Relaxed structures: AgAl3

In AgAl3, every Al atom was replaced by In or Sn. Each began in the structure of AgAl3, and the atoms and the lattice relaxed within its symmetry.

AgAl3 (P-6m2), relaxed in PBE (VASP):
{"group": "P-6m2", "cell": {"a": 2.9, "c": 9.252}, "sites": [["Ag", "1f", "2/3", "1/3", 0.5], ["Al", "1c", "1/3", "2/3", 0], ["Al", "2g", 0, 0, 0.2533]]}

AgAl3 (P-6m2), relaxed in LDA (GPAW):
{"group": "P-6m2", "cell": {"a": 2.851, "c": 9.042}, "sites": [["Ag", "1f", "2/3", "1/3", 0.5], ["Al", "1c", "1/3", "2/3", 0], ["Al", "2g", 0, 0, 0.2555]]}

AgIn3 (P-6m2), relaxed in PBE (VASP):
{"group": "P-6m2", "cell": {"a": 3.334, "c": 10.208}, "sites": [["Ag", "1f", "2/3", "1/3", 0.5], ["In", "1c", "1/3", "2/3", 0], ["In", "2g", 0, 0, 0.2737]]}

AgIn3 (P-6m2), relaxed in LDA (GPAW):
{"group": "P-6m2", "cell": {"a": 3.199, "c": 9.789}, "sites": [["Ag", "1f", "2/3", "1/3", 0.5], ["In", "1c", "1/3", "2/3", 0], ["In", "2g", 0, 0, 0.274]]}

AgSn3 (P-6m2), relaxed in LDA (GPAW):
{"group": "P-6m2", "cell": {"a": 3.276, "c": 9.935}, "sites": [["Ag", "1f", "2/3", "1/3", 0.5], ["Sn", "1c", "1/3", "2/3", 0], ["Sn", "2g", 0, 0, 0.2781]]}
